Relaxed structures: AgCu3O2

The outermost plane of O on both faces of a (0001) film of AgCu3O2 was replaced by S or Se. The film has 24 atoms in its cell. They relaxed, at the in-plane lattice that an earlier step gave it.

A (0001) film of AgCu3O2, about 12 Å thick (on the ordered crystal's own axes), relaxed in PBE (VASP) (doubtful):
24
Lattice="5.708 0 0 -2.854 4.9433 0 0 0 23.813" pbc="T T F"
O 0 0 6.271
Cu 0 1.626 7.104
Cu -1.446 4.13 7.104
Cu 1.446 4.13 7.104
Ag 2.854 1.648 7.246
O 0 3.296 7.904
O 2.854 1.648 9.596
Ag 0 3.296 10.232
Cu 1.431 0.826 10.436
Cu 4.277 0.826 10.436
Cu 2.854 3.291 10.436
O 0 0 11.259
O 0 3.296 12.554
Cu 2.854 0.005 13.377
Cu 1.431 2.469 13.377
Cu 4.277 2.469 13.377
Ag 0 0 13.581
O 2.854 1.648 14.217
O 0 0 15.909
Ag 2.854 1.648 16.567
Cu 0 1.67 16.709
Cu -1.408 4.108 16.709
Cu 1.408 4.108 16.709
O 0 3.296 17.542

A (0001) film of AgCu3O2, about 12 Å thick (on the ordered crystal's own axes), with S for the outermost O, relaxed in PBE (VASP):
24
Lattice="5.708 0 0 -2.854 4.9433 0 0 0 24.3168" pbc="T T F"
S 0 0 6.034
Cu 0 1.693 7.337
Cu -1.388 4.097 7.337
Cu 1.388 4.097 7.337
Ag 2.854 1.648 7.392
O 0 3.296 8.314
O 2.854 1.648 9.763
Cu 1.433 0.827 10.612
Cu 4.275 0.827 10.612
Ag 0 3.296 10.589
Cu 2.854 3.288 10.612
O 0 0 11.438
O 0 3.296 12.879
Ag 0 0 13.727
Cu 2.854 0.007 13.705
Cu 1.433 2.468 13.705
Cu 4.275 2.468 13.705
O 2.854 1.648 14.554
O 0 0 16.002
Ag 2.854 1.648 16.925
Cu 0 1.603 16.979
Cu -1.466 4.142 16.979
Cu 1.466 4.142 16.979
S 0 3.296 18.283

A (0001) film of AgCu3O2, about 12 Å thick (on the ordered crystal's own axes), with Se for the outermost O, relaxed in PBE (VASP) (doubtful):
24
Lattice="5.708 0 0 -2.854 4.9433 0 0 0 24.3168" pbc="T T F"
Se 0 0 5.889
Ag 2.854 1.648 7.331
Cu 0 1.704 7.389
Cu -1.378 4.091 7.389
Cu 1.378 4.091 7.389
O 0 3.296 8.394
O 2.854 1.648 9.712
Cu 1.432 0.827 10.558
Cu 4.276 0.827 10.558
Cu 2.854 3.289 10.558
Ag 0 3.296 10.655
O 0 0 11.388
O 0 3.296 12.929
Ag 0 0 13.662
Cu 2.854 0.006 13.759
Cu 1.432 2.469 13.759
Cu 4.276 2.469 13.759
O 2.854 1.648 14.605
O 0 0 15.923
Cu 0 1.592 16.927
Cu -1.476 4.148 16.927
Cu 1.476 4.148 16.927
Ag 2.854 1.648 16.986
Se 0 3.296 18.428
